Orthorhombic Pb5Hf4ZrO15 from first principles

The starting structure is that of Pb5ZrTi4O15 (Cmm2), with Ti replaced by Hf.

Method
PBE: plane-wave DFT (Quantum ESPRESSO), gave the structure
MACE-MPA-0: machine-learned potential, relaxed for itself

Computing times, on virtual CPUs of a shared server
Method | k-points | One run
PBE (Quantum ESPRESSO) | 5×4×4 | 9.2 min on 16 CPUs
MACE-MPA-0 | n/a | under 1 s on 1 CPU
One run is the wall time to compute the 25-atom cell from scratch, at fixed geometry with those k-points, plus any analysis of its bands, orbitals and charges, which differs between methods.

A machine-learned potential finds that this structure, once disturbed, distorts and gains at least 8 meV per atom. Spin-orbit coupling is left out of the properties listed below, though the crystal holds Pb.

Structure
data_Pb5Hf4ZrO15
_symmetry_space_group_name_H-M 'Cmm2'
_symmetry_Int_Tables_number 35
_cell_length_a 5.884
_cell_length_b 29.416
_cell_length_c 4.247
_cell_angle_alpha 90
_cell_angle_beta 90
_cell_angle_gamma 90
loop_
_atom_site_label
_atom_site_fract_x
_atom_site_fract_y
_atom_site_fract_z
O1 0.2503 0.1502 0.376
O2 0.25 0.25 0.3764
O3 0.2485 0.0502 0.3745
O4 0 0.3005 0.9085
O5 0 0.1011 0.9087
O6 0 0.5 0.9086
Zr1 0 0.5 0.4416
Hf1 0 0.1003 0.4371
Hf2 0 0.2996 0.4364
Pb1 0 0.3993 0.0106
Pb2 0 0 0.0148
Pb3 0 0.1992 0.0082

Hf has 6 O at 2.00 to 2.24 Å; Zr has 6 O at 1.98 to 2.26 Å; Pb has 8 O at 2.58 to 3.01 Å.

Properties
Property | Method and value
Band gap (eV) | PBE gives 2.27
Formation energy (eV/atom) | PBE gives −2.538, MACE-MPA-0 gives −2.698
Volume per atom (Å³) | PBE gives 14.70, MACE-MPA-0 gives 14.70

In PBE the gap is indirect; the valence edge is mainly O p and Pb s; the conduction edge is mainly Pb p.

Stability
At 0 K, MACE-MPA-0 finds it unstable, with imaginary vibration at the zone centre (down to 60i cm⁻¹).